Relaxed structures: YTaO4

In YTaO4, every Y atom was replaced by Sc, La or Lu. Each began in the structure of YTaO4, and the atoms and the lattice relaxed within its symmetry.

ScTaO4 (P21/c), held on the lattice of YTaO4, relaxed in PBE (VASP):
{"group": "P2_1/c", "cell": {"a": 7.61, "b": 5.348, "c": 7.601, "beta": 98.59}, "sites": [["O", "4e", 0.0679, 0.0815, 0.704], ["O", "4e", 0.1888, 0.603, 0.5673], ["O", "4e", 0.2936, 0.0599, 0.4073], ["O", "4e", 0.4052, 0.5859, 0.2979], ["Sc", "4e", 0.336, 0.2474, 0.6644], ["Ta", "4e", 0.1713, 0.7481, 0.3339]]}
